Crystal record: SrHfMo2P6 (Pma2)

The starting structure is that of NdCrSb3 (Pbcm), with Sb replaced by P and Cr replaced by Mo and Nd replaced by equal parts of Sr and Hf in one ordered arrangement.

How was it computed?
Structure relaxed by PBEsol in the program GPAW. Relaxed separately: the machine-learned potential PET-OMAD-S.

Computing times, on virtual CPUs of a shared server
Method | k-points | One run
PBEsol (GPAW) | 6×6×3 | 6.5 min on 8 CPUs
PET-OMAD-S | n/a | under 1 s on 1 CPU
One run is the wall time to compute the 20-atom cell from scratch, at fixed geometry with those k-points, plus any analysis of its bands, orbitals and charges, which differs between methods.

A machine-learned potential finds that this structure, once disturbed, distorts and gains at least 11 meV per atom. The density of states is a broadened average over interpolated bands, and can be 20% or more from the value at the Fermi level itself. The formation energy's elemental references include orthorhombic P. The k-mesh alone can make changes of about 3% in the density of states, so its trend here is hardly resolved.

Where are the atoms?
Orthorhombic, Pma2 (No. 28), with a = 5.734 Å, b = 5.098 Å, c = 11.819 Å
P 2a (0, 0, 0.4701), 2b (0, 1/2, 0.4662), 2c (3/4, 0.113, 0.0905), 2c (1/4, 0.392, 0.9330), 2c (1/4, 0.237, 0.2225), 2c (1/4, 0.730, 0.8098)
Sr 2c (1/4, 0.242, 0.6738)
Mo 2a (0, 0, 0.9364), 2b (0, 1/2, 0.0905)
Hf 2c (3/4, 0.247, 0.3071)

What is known of its stability?
At 0 K, PET-OMAD-S finds it unstable, with imaginary vibration at the zone centre (down to 175i cm⁻¹).

What does the calculation predict?
Property | Method and value
Formation energy (eV/atom) | PBEsol gives −0.700, PET-OMAD-S gives −0.705
Volume per atom (Å³) | PBEsol gives 17.28, PET-OMAD-S gives 17.20
Density of states within 0.4 eV of E_F (states/eV per atom) | PBEsol gives 0.41

It has no band gap in PBEsol.